Relaxed structures: Y3ScIn4Al4N12

One point defect at a time was put into Y3ScIn4Al4N12: N vacancy (site 1 of 6); In vacancy (site 1 of 2); Y-on-In antisite (site 1 of 2). The perfect cell has 24 atoms. Its lattice was held, and the atoms relaxed.

A neutral N vacancy (site 1 of 6) in Y3ScIn4Al4N12 (P3m1), 24-atom cell, spin-polarized, relaxed in PBEsol:
23
Lattice="6.4141 0 0 -3.2071 5.5548 0 0 0 7.7406" pbc="T T T"
Al 3.276 0.04 0.015
N 3.344 1.803 1.122
N -1.614 4.623 1.079
N 1.63 4.772 1.122
Y 1.595 0.924 2.463
Y -0.006 3.697 2.463
Y 3.187 3.692 2.487
Sc 4.75 0.891 2.574
N 3.229 0.013 3.848
N 6.387 0.017 3.884
N 4.812 2.745 3.884
N 1.595 2.772 3.933
In -0.004 1.849 5.224
In 3.209 1.845 5.198
In -1.591 4.636 5.208
In 1.598 4.634 5.198
N 4.841 0.943 6.649
N 1.601 0.939 6.706
N 0.01 3.695 6.706
N 3.19 3.693 6.665
Al 1.642 2.8 7.667
Al 4.722 2.795 7.702
Al 3.178 5.469 7.702

A neutral In vacancy (site 1 of 2) in Y3ScIn4Al4N12 (P3m1), 24-atom cell, spin-polarized, relaxed in PBEsol:
23
Lattice="6.4141 0 0 -3.2071 5.5548 0 0 0 7.7406" pbc="T T T"
Al 3.224 0.01 0.018
N -0.024 1.838 1.109
N 3.317 1.779 1.138
N -1.56 4.654 1.08
N 1.596 4.76 1.138
Y 3.219 3.71 2.349
Y 1.605 0.954 2.577
Sc 4.854 0.951 2.621
Y 0.025 3.691 2.577
N 1.695 2.83 3.846
N 4.762 2.766 3.789
N 3.173 5.518 3.789
N 3.256 0.028 3.908
In 3.236 1.863 5.217
In 1.628 4.648 5.217
In -1.612 4.624 5.25
N 1.633 0.856 6.746
N 4.724 0.876 6.718
N 3.14 3.665 6.67
N -0.046 3.763 6.746
Al 1.44 2.683 7.548
Al -0.056 0.117 7.68
Al -1.53 2.671 7.68

A neutral Y-on-In antisite (site 1 of 2) in Y3ScIn4Al4N12 (P3m1), 24-atom cell, relaxed in PBEsol:
24
Lattice="6.4141 0 0 -3.2071 5.5548 0 0 0 7.7406" pbc="T T T"
Al 4.773 2.76 0.039
Al 3.173 5.531 0.039
N -0.074 1.809 1.115
N 3.261 1.842 1.123
N -1.627 4.615 1.096
N 1.622 4.68 1.123
Y 1.605 0.926 2.463
Sc 4.816 0.929 2.503
Y 0.001 3.704 2.463
Y 3.207 3.703 2.519
N 3.244 0.021 3.839
N 6.375 0.044 3.843
N 4.829 2.722 3.843
N 1.583 2.765 3.882
In 3.211 1.843 5.194
In -1.597 4.633 5.223
In 1.598 4.636 5.194
Y -0.011 1.845 5.316
N 3.207 3.703 6.643
N 1.656 0.91 6.682
N 4.758 0.895 6.66
N 0.013 3.757 6.682
Al 3.232 0.015 7.698
Al 1.663 2.812 7.705
